Relaxed structures: SiGe

In strained SiGe, one Ge atom in 16 was replaced by C or As. All runs used one cell of 32 atoms, in which the atoms and the lattice normal to the strained plane relaxed.

As substituting for Ge in SiGe (Imm2), under -1.2% of biaxial strain in the (110) plane, 1 in 16, relaxed in PBE (GPAW):
{"group": "Fmm2", "cell": {"a": 15.684, "b": 16.024, "c": 11.09}, "sites": [["As", "4a", 0, 0, 0.0015], ["Ge", "4a", 0, 0, 0.501], ["Ge", "8b", 0.25, 0.25, 0.001], ["Ge", "8c", 0, 0.2494, 0.4993], ["Ge", "8d", 0.2499, 0, 0.0022], ["Ge", "16e", 0.1242, 0.1258, 0.7509], ["Ge", "16e", 0.1257, 0.1243, 0.2508], ["Si", "8c", 0, 0.1251, 0.6236], ["Si", "8c", 0, 0.1273, 0.1254], ["Si", "8d", 0.1252, 0, 0.3744], ["Si", "8d", 0.1263, 0, 0.8725], ["Si", "16e", 0.1251, 0.2496, 0.374], ["Si", "16e", 0.2496, 0.125, 0.6244]]}
